Relaxed structures: LuAgTe2

Superlattices of LuAgTe2 and YAgTe2 were built with (0001) interfaces. Each has n planes of Lu and then n of Y, and n was varied. Each stands free: its atoms and lattice relaxed, so the two kinds of layer share one in-plane lattice. The two pure crystals are given unstrained, in the same structure.

YLuAg2Te4 (P-3m1), 1 + 1 superlattice, relaxed in PBEsol (VASP):
{"group": "P-3m1", "cell": {"a": 4.266, "c": 13.671}, "sites": [["Ag", "2c", 0, 0, 0.2515], ["Lu", "1b", 0, 0, 0.5], ["Te", "2d", "1/3", "2/3", 0.3731], ["Te", "2d", "1/3", "2/3", 0.8679], ["Y", "1a", 0, 0, 0]]}

YLuAg2Te4 (P-3m1), 1 + 1 superlattice, relaxed in r2SCAN (VASP):
{"group": "P-3m1", "cell": {"a": 4.332, "c": 14.018}, "sites": [["Ag", "2c", 0, 0, 0.2516], ["Lu", "1b", 0, 0, 0.5], ["Te", "2d", "1/3", "2/3", 0.3761], ["Te", "2d", "1/3", "2/3", 0.871], ["Y", "1a", 0, 0, 0]]}

YLuAg2Te4 (P-3m1), 2 + 2 superlattice, relaxed in HSE06 (VASP):
{"group": "P-3m1", "cell": {"a": 4.331, "c": 28.14}, "sites": [["Ag", "1a", 0, 0, 0], ["Ag", "1b", 0, 0, 0.5], ["Ag", "2c", 0, 0, 0.2512], ["Lu", "2c", 0, 0, 0.3757], ["Te", "2d", "1/3", "2/3", 0.0619], ["Te", "2d", "1/3", "2/3", 0.3138], ["Te", "2d", "1/3", "2/3", 0.5623], ["Te", "2d", "1/3", "2/3", 0.8104], ["Y", "2c", 0, 0, 0.1257]]}

YLuAg2Te4 (P-3m1), 2 + 2 superlattice, relaxed in PBEsol (VASP):
{"group": "P-3m1", "cell": {"a": 4.265, "c": 27.341}, "sites": [["Ag", "1a", 0, 0, 0], ["Ag", "1b", 0, 0, 0.5], ["Ag", "2c", 0, 0, 0.2517], ["Lu", "2c", 0, 0, 0.376], ["Te", "2d", "1/3", "2/3", 0.06], ["Te", "2d", "1/3", "2/3", 0.3125], ["Te", "2d", "1/3", "2/3", 0.5605], ["Te", "2d", "1/3", "2/3", 0.808], ["Y", "2c", 0, 0, 0.126]]}

YLuAg2Te4 (P-3m1), 2 + 2 superlattice, relaxed in r2SCAN (VASP):
{"group": "P-3m1", "cell": {"a": 4.333, "c": 28.022}, "sites": [["Ag", "1a", 0, 0, 0], ["Ag", "1b", 0, 0, 0.5], ["Ag", "2c", 0, 0, 0.2518], ["Lu", "2c", 0, 0, 0.3761], ["Te", "2d", "1/3", "2/3", 0.0615], ["Te", "2d", "1/3", "2/3", 0.3141], ["Te", "2d", "1/3", "2/3", 0.562], ["Te", "2d", "1/3", "2/3", 0.8094], ["Y", "2c", 0, 0, 0.126]]}
